Relaxed structures: In3AlP2Sb2

A uniaxial stress strained In3AlP2Sb2 along [100]. Positive strain is tensile. Indices refer to the conventional cell of the ordered crystal (Amm2). On the tetragonal axes of the simpler crystal in which Al and In aren't told apart, [100] is of the type <100>. The atoms and the rest of the lattice relaxed, so that the only stress is the imposed one.

In3AlP2Sb2 (Amm2), -2% uniaxial strain along [100], relaxed in r2SCAN (VASP):
{"group": "Amm2", "cell": {"a": 4.259, "b": 8.62, "c": 12.398}, "sites": [["Al", "2a", 0, 0, 0.1384], ["In", "2a", 0, 0, 0.6387], ["In", "4e", 0.5, 0.2492, 0.8628], ["P", "4d", 0, 0.2387, 0.2445], ["Sb", "2b", 0.5, 0, 0.0085], ["Sb", "2b", 0.5, 0, 0.4997]]}

In3AlP2Sb2 (Amm2), -2% uniaxial strain along [100], relaxed in PBEsol (VASP):
{"group": "Amm2", "cell": {"a": 4.242, "b": 8.591, "c": 12.35}, "sites": [["Al", "2a", 0, 0, 0.1388], ["In", "2a", 0, 0, 0.639], ["In", "4e", 0.5, 0.2487, 0.8626], ["P", "4d", 0, 0.2395, 0.2447], ["Sb", "2b", 0.5, 0, 0.0084], ["Sb", "2b", 0.5, 0, 0.4992]]}

In3AlP2Sb2 (Amm2), -1% uniaxial strain along [100], relaxed in r2SCAN (VASP):
{"group": "Amm2", "cell": {"a": 4.302, "b": 8.618, "c": 12.337}, "sites": [["Al", "2a", 0, 0, 0.1383], ["In", "2a", 0, 0, 0.6382], ["In", "4e", 0.5, 0.2491, 0.8623], ["P", "4d", 0, 0.2387, 0.2448], ["Sb", "2b", 0.5, 0, 0.009], ["Sb", "2b", 0.5, 0, 0.5001]]}

In3AlP2Sb2 (Amm2), -1% uniaxial strain along [100], relaxed in PBEsol (VASP):
{"group": "Amm2", "cell": {"a": 4.285, "b": 8.585, "c": 12.282}, "sites": [["Al", "2a", 0, 0, 0.1385], ["In", "2a", 0, 0, 0.6383], ["In", "4e", 0.5, 0.2487, 0.8621], ["P", "4d", 0, 0.2395, 0.245], ["Sb", "2b", 0.5, 0, 0.0089], ["Sb", "2b", 0.5, 0, 0.4998]]}

In3AlP2Sb2 (Amm2), +1% uniaxial strain along [100], relaxed in r2SCAN (VASP):
{"group": "Amm2", "cell": {"a": 4.389, "b": 8.614, "c": 12.212}, "sites": [["Al", "2a", 0, 0, 0.1378], ["In", "2a", 0, 0, 0.6373], ["In", "4e", 0.5, 0.2491, 0.8614], ["P", "4d", 0, 0.2386, 0.2455], ["Sb", "2b", 0.5, 0, 0.0099], ["Sb", "2b", 0.5, 0, 0.5011]]}

In3AlP2Sb2 (Amm2), +1% uniaxial strain along [100], relaxed in PBEsol (VASP):
{"group": "Amm2", "cell": {"a": 4.372, "b": 8.571, "c": 12.165}, "sites": [["Al", "2a", 0, 0, 0.138], ["In", "2a", 0, 0, 0.6373], ["In", "4e", 0.5, 0.2488, 0.861], ["P", "4d", 0, 0.2395, 0.2458], ["Sb", "2b", 0.5, 0, 0.0099], ["Sb", "2b", 0.5, 0, 0.501]]}

In3AlP2Sb2 (Amm2), +2% uniaxial strain along [100], relaxed in r2SCAN (VASP):
{"group": "Amm2", "cell": {"a": 4.433, "b": 8.613, "c": 12.149}, "sites": [["Al", "2a", 0, 0, 0.1376], ["In", "2a", 0, 0, 0.6368], ["In", "4e", 0.5, 0.2491, 0.861], ["P", "4d", 0, 0.2386, 0.2458], ["Sb", "2b", 0.5, 0, 0.0103], ["Sb", "2b", 0.5, 0, 0.5016]]}

In3AlP2Sb2 (Amm2), +2% uniaxial strain along [100], relaxed in PBEsol (VASP):
{"group": "Amm2", "cell": {"a": 4.415, "b": 8.563, "c": 12.109}, "sites": [["Al", "2a", 0, 0, 0.1377], ["In", "2a", 0, 0, 0.6368], ["In", "4e", 0.5, 0.2487, 0.8604], ["P", "4d", 0, 0.2395, 0.2462], ["Sb", "2b", 0.5, 0, 0.0105], ["Sb", "2b", 0.5, 0, 0.5015]]}

In3AlP2Sb2 (Amm2), +2% uniaxial strain along [100], other dimensions held, relaxed in r2SCAN (VASP):
{"group": "Amm2", "cell": {"a": 4.433, "b": 8.616, "c": 12.275}, "sites": [["Al", "2a", 0, 0, 0.1377], ["In", "2a", 0, 0, 0.6365], ["In", "4e", 0.5, 0.2491, 0.8612], ["P", "4d", 0, 0.2388, 0.2458], ["Sb", "2b", 0.5, 0, 0.0103], ["Sb", "2b", 0.5, 0, 0.5014]]}

In3AlP2Sb2 (Amm2), +2% uniaxial strain along [100], other dimensions held, relaxed in PBEsol (VASP):
{"group": "Amm2", "cell": {"a": 4.415, "b": 8.583, "c": 12.216}, "sites": [["Al", "2a", 0, 0, 0.1378], ["In", "2a", 0, 0, 0.6367], ["In", "4e", 0.5, 0.2489, 0.8607], ["P", "4d", 0, 0.2395, 0.2461], ["Sb", "2b", 0.5, 0, 0.0103], ["Sb", "2b", 0.5, 0, 0.5013]]}
